Cd3Mg2SSe4 (R3m)

This crystal was modelled from Cd3Zn2SSe4 (R3m; itself made from CdSe by substitution) by replacing Zn by Mg.

Method
Structure relaxed by r2SCAN in the program VASP. Also run on that structure: the hybrid HSE06 (VASP). Relaxed separately: PBEsol (VASP).

Computing times, on virtual CPUs of a shared Intel Xeon server
Method | k-points | One run
r2SCAN (VASP) | 8×8×8 | 4.1 min on 8 CPUs
PBEsol (VASP) | 8×8×8 | 6.2 min on 1 CPU
TASK (VASP) | 8×8×8 | 6 min on 4 CPUs
HSE06 (VASP) | 5×5×5 | 28 min on 16 CPUs
One run is the wall time to compute the 10-atom cell from scratch, at fixed geometry with those k-points, plus any analysis of its bands, orbitals and charges, which differs between methods.

The formation energy's elemental references include the S8 molecule.

Structure
data_Cd3Mg2SSe4
_symmetry_space_group_name_H-M 'R3m'
_symmetry_Int_Tables_number 160
_cell_length_a 4.248
_cell_length_b 4.248
_cell_length_c 52.029
_cell_angle_alpha 90
_cell_angle_beta 90
_cell_angle_gamma 120
loop_
_atom_site_label
_atom_site_fract_x
_atom_site_fract_y
_atom_site_fract_z
S1 0 0 0.4513
Mg1 0 0 0.5984
Mg2 0 0 0.1999
Se1 0 0 0.6477
Se2 0 0 0.2493
Se3 0 0 0.8511
Se4 0 0 0.0505
Cd1 0 0 0.9996
Cd2 0 0 0.7999
Cd3 0 0 0.4023

Mg has 4 Se at 2.57 to 2.59 Å.

Properties
Property | Method and value
Band gap (eV) | r2SCAN gives 1.52, HSE06 gives 1.99, PBEsol gives 0.97
Formation energy (eV/atom) | r2SCAN gives −1.042, PBEsol gives −0.829
Volume per atom (Å³) | r2SCAN gives 27.11, PBEsol gives 26.70
Harmonic-mean electron mass (m_e) | r2SCAN gives 0.166, PBEsol gives 0.120
Harmonic-mean hole mass (m_e) | r2SCAN gives 0.43, PBEsol gives 0.32

In r2SCAN the gap is direct; the valence edge is mainly Se p; the conduction edge is mainly Cd s and Se s. TASK in the program VASP disagrees on the band gap, giving 2.53 eV.

Stability
At 0 K, the machine-learned potential MACE-MPA-0 finds no imaginary vibration in a supercell of 40 atoms.